Crystal record: CdWSe4 (Pnc2)

This crystal was modelled from ZnWO4 (P2/c) by replacing O by Se, then rearranging the Zn and W atoms into a pattern of space group Pnc2, then replacing Zn by Cd.

Structure relaxed by r2SCAN in the program VASP. Also run on that structure: the hybrid HSE06 (VASP) and revTPSS (VASP). Relaxed separately: PBEsol (VASP).

Computing times, on virtual CPUs of a shared Intel Xeon server
Method | k-points | One run
r2SCAN (VASP) | 5×6×4 | 2.5 min on 8 CPUs
PBEsol (VASP) | 5×6×4 | 4.4 min on 1 CPU
revTPSS (VASP) | 5×6×4 | 11 min on 2 CPUs
HSE06 (VASP) | 6×6×4 | 49 min on 16 CPUs
One run is the wall time to compute the 12-atom cell from scratch, at fixed geometry with those k-points, plus any analysis of its bands, orbitals and charges, which differs between methods. HSE06 (VASP) takes its exact exchange from every second k-point along each axis.

Optical values are for the mean permittivity over polarisations, from direct transitions, broadened by 0.1 eV or more, and lack excitons, local fields and phonons. They have a k-mesh of their own (8×8×6), which can leave them a few per cent off. Free electrons have Gaussian fillings of 0.2 eV here, and an assumed damping of 0.1 eV. In tests on known metals, the reflectance of orange or red light was typically 5 points off, but up to 30 in coloured ones such as copper and gold. In tests on known crystals, the index and extinction at 193 nm were typically 0.1 off, and at times 0.6. HSE06 tends to make a metal's bands too wide and its moments too large, so a GGA is often nearer to measurement. The density of states is a broadened average over interpolated bands, and can be 20% or more from the value at the Fermi level itself.

Property | r2SCAN | HSE06 | PBEsol | revTPSS
Formation energy (eV/atom) | −0.246 | n/a | −0.174 | n/a
Volume per atom (Å³) | 23.62 | n/a | 22.60 | n/a
Reflectance at 589 nm (%) | 51.8 | n/a | 49.1 | n/a
Refractive index at 589 nm | 2.32 | n/a | 2.50 | n/a
Extinction coefficient at 193 nm | 1.44 | n/a | 1.80 | n/a
Density of states within 0.4 eV of E_F (states/eV per atom) | 0.35 | 0.20 | 0.42 | 0.41

It has no band gap in r2SCAN, and the states at the Fermi level are mainly Se p and W d. It has none in HSE06 either.

Orthorhombic, Pnc2 (No. 30), with a = 6.925 Å, b = 5.556 Å, c = 7.366 Å
Se 4c (0.341, 0.265, 0.115), 4c (0.220, 0.762, 0.395)
Cd 2a (0, 0, 0.140)
W 2b (1/2, 0, 0.868)